Relaxed structures: Ti3AlCN

In Ti3AlCN, every Ti atom was replaced by Zr, Nb or Mo. Each began in the structure of Ti3AlCN, and the atoms and the lattice relaxed within its symmetry.

Ti3AlCN (P-3m1), relaxed in r2SCAN+SOC:
{"group": "P-3m1", "cell": {"a": 3.034, "c": 18.485}, "sites": [["Al", "2c", 0, 0, 0.2472], ["C", "2d", "1/3", "2/3", 0.5701], ["N", "2d", "1/3", "2/3", 0.9329], ["Ti", "1a", 0, 0, 0], ["Ti", "1b", 0, 0, 0.5], ["Ti", "2d", "1/3", "2/3", 0.1261], ["Ti", "2d", "1/3", "2/3", 0.371]]}

Zr3AlCN (P-3m1), relaxed in r2SCAN+SOC:
{"group": "P-3m1", "cell": {"a": 3.292, "c": 19.768}, "sites": [["Al", "2c", 0, 0, 0.2469], ["C", "2d", "1/3", "2/3", 0.5718], ["N", "2d", "1/3", "2/3", 0.9343], ["Zr", "1a", 0, 0, 0], ["Zr", "1b", 0, 0, 0.5], ["Zr", "2d", "1/3", "2/3", 0.1305], ["Zr", "2d", "1/3", "2/3", 0.3676]]}

Nb3AlCN (P-3m1), relaxed in PBEsol:
{"group": "P-3m1", "cell": {"a": 3.086, "c": 18.984}, "sites": [["Al", "2c", 0, 0, 0.2481], ["C", "2d", "1/3", "2/3", 0.5694], ["N", "2d", "1/3", "2/3", 0.9337], ["Nb", "1a", 0, 0, 0], ["Nb", "1b", 0, 0, 0.5], ["Nb", "2d", "1/3", "2/3", 0.1303], ["Nb", "2d", "1/3", "2/3", 0.3659]]}

Nb3AlCN (P-3m1), relaxed in r2SCAN+SOC:
{"group": "P-3m1", "cell": {"a": 3.099, "c": 19.153}, "sites": [["Al", "2c", 0, 0, 0.2483], ["C", "2d", "1/3", "2/3", 0.5692], ["N", "2d", "1/3", "2/3", 0.934], ["Nb", "1a", 0, 0, 0], ["Nb", "1b", 0, 0, 0.5], ["Nb", "2d", "1/3", "2/3", 0.1312], ["Nb", "2d", "1/3", "2/3", 0.3656]]}

Mo3AlCN (P-3m1), unstable to distortion according to a learned potential, relaxed in PBEsol:
{"group": "P-3m1", "cell": {"a": 2.957, "c": 18.992}, "sites": [["Al", "2c", 0, 0, 0.2515], ["C", "2d", "1/3", "2/3", 0.5695], ["Mo", "1a", 0, 0, 0], ["Mo", "1b", 0, 0, 0.5], ["Mo", "2d", "1/3", "2/3", 0.1376], ["Mo", "2d", "1/3", "2/3", 0.3691], ["N", "2d", "1/3", "2/3", 0.9277]]}

Mo3AlCN (P-3m1), unstable to distortion according to a learned potential, relaxed in r2SCAN+SOC:
{"group": "P-3m1", "cell": {"a": 2.902, "c": 19.827}, "sites": [["Al", "2c", 0, 0, 0.2532], ["C", "2d", "1/3", "2/3", 0.5696], ["Mo", "1a", 0, 0, 0], ["Mo", "1b", 0, 0, 0.5], ["Mo", "2d", "1/3", "2/3", 0.1418], ["Mo", "2d", "1/3", "2/3", 0.3665], ["N", "2d", "1/3", "2/3", 0.926]]}

Mo3AlCN (P-3m1), held on the lattice of Ti3AlCN, relaxed in r2SCAN:
{"group": "P-3m1", "cell": {"a": 3.035, "c": 18.482}, "sites": [["Al", "2c", 0, 0, 0.2502], ["C", "2d", "1/3", "2/3", 0.5705], ["Mo", "1a", 0, 0, 0], ["Mo", "1b", 0, 0, 0.5], ["Mo", "2d", "1/3", "2/3", 0.1353], ["Mo", "2d", "1/3", "2/3", 0.3686], ["N", "2d", "1/3", "2/3", 0.9291]]}

Mo3AlCN (P-3m1), held on the lattice of Ti3AlCN, relaxed in PBEsol:
{"group": "P-3m1", "cell": {"a": 3.02, "c": 18.334}, "sites": [["Al", "2c", 0, 0, 0.2493], ["C", "2d", "1/3", "2/3", 0.5706], ["Mo", "1a", 0, 0, 0], ["Mo", "1b", 0, 0, 0.5], ["Mo", "2d", "1/3", "2/3", 0.1331], ["Mo", "2d", "1/3", "2/3", 0.3683], ["N", "2d", "1/3", "2/3", 0.9298]]}

Mo3AlCN (P-3m1), held on the lattice of Ti3AlCN, relaxed in r2SCAN+SOC:
{"group": "P-3m1", "cell": {"a": 3.034, "c": 18.485}, "sites": [["Al", "2c", 0, 0, 0.2503], ["C", "2d", "1/3", "2/3", 0.5705], ["Mo", "1a", 0, 0, 0], ["Mo", "1b", 0, 0, 0.5], ["Mo", "2d", "1/3", "2/3", 0.1354], ["Mo", "2d", "1/3", "2/3", 0.3686], ["N", "2d", "1/3", "2/3", 0.9291]]}
